Relaxed structures: TiMo

Films of TiMo were cut with (010) or (100) faces. Each has the bulk's composition, and bare surfaces. Indices refer to the conventional cell of the ordered crystal (Cmmm). On the cubic axes of the simpler crystal in which Ti and Mo aren't told apart, (010) is of the type {110} and (100) is of the type {100}. The in-plane lattice was held at the bulk's, and all atoms relaxed.

The (010) surface of TiMo (Cmmm), 11.7 Å film, relaxed in PBE (VASP):
10
Lattice="4.3045 0 0 0 3.1743 0 0 0 22.3347" pbc="T T F"
Ti 0 1.587 6.503
Mo 2.152 0 6.692
Ti 0 0 8.793
Mo 2.152 1.587 8.888
Mo 2.152 0 11.167
Ti 0 1.587 11.167
Mo 2.152 1.587 13.447
Ti 0 0 13.542
Mo 2.152 0 15.642
Ti 0 1.587 15.832
